Trigonal ScYN2 from first principles

This crystal was derived from ScInN2 (P3m1; itself made from InN by substitution) by replacing In by Y.

How was it computed?
The geometry is from PBEsol (VASP, 520 eV cutoff) under symmetry constraints. Single-point runs followed with G0W0@PBE (ABINIT) and the hybrid HSE06 (VASP). Values from MS2 (GPAW) follow a separate relaxation.

Computing times, on virtual CPUs of a shared server
Method | k-points | One run
PBEsol (VASP) | 9×9×5 | not given
MS2 (GPAW) | 9×9×5 | 3.3 min on 2 CPUs
HSE06 (VASP) | 5×5×3 | not given
G0W0@PBE (ABINIT) | 4×4×3 | not given
One run is the wall time to compute the 4-atom cell from scratch, at fixed geometry with those k-points, plus any analysis of its bands, orbitals and charges, which differs between methods.

The cell's proportions changed by 25% as it relaxed. The G0W0@PBE k-mesh misses a band edge, which was reached by a step of 0.21 eV along the PBEsol bands. The HSE06 k-mesh misses a band edge, which was reached by a step of 0.18 eV along the PBEsol bands.

Where are the atoms?
Trigonal, P3m1 (No. 156), with a = 3.835 Å, c = 4.755 Å
N 1b (1/3, 2/3, 0.939), 1a (0, 0, 0.411)
Sc 1a (0, 0, 0.961)
Y 1b (1/3, 2/3, 0.450)

Y has 5 N at 2.22 to 2.43 Å; Sc has 5 N at 2.14 to 2.62 Å.

What does the calculation predict?
Property | Method and value
Band gap (eV) | PBEsol gives 1.18, G0W0@PBE gives 2.17, MS2 gives 1.31, HSE06 gives 2.26
Formation energy (eV/atom) | PBEsol gives −1.785, MS2 gives −1.744
Volume per atom (Å³) | PBEsol gives 15.14, MS2 gives 15.32
Mean static permittivity | PBEsol gives 17.1
Bulk modulus (GPa) | PBEsol gives 141
Harmonic-mean electron mass (m_e) | PBEsol gives 0.682
Harmonic-mean hole mass (m_e) | PBEsol gives 0.44
Mean electronic permittivity | PBEsol gives 7.24
Shear modulus (GPa) | PBEsol gives 51

In PBEsol the gap is indirect; the valence edge is mainly N p; the conduction edge is mainly Sc d and Y d.

What is known of its stability?
At 0 K, PBEsol finds no imaginary vibration at the zone centre. The machine-learned potential MACE-MPA-0 relaxes the crystal into a higher symmetry, or very nearly so.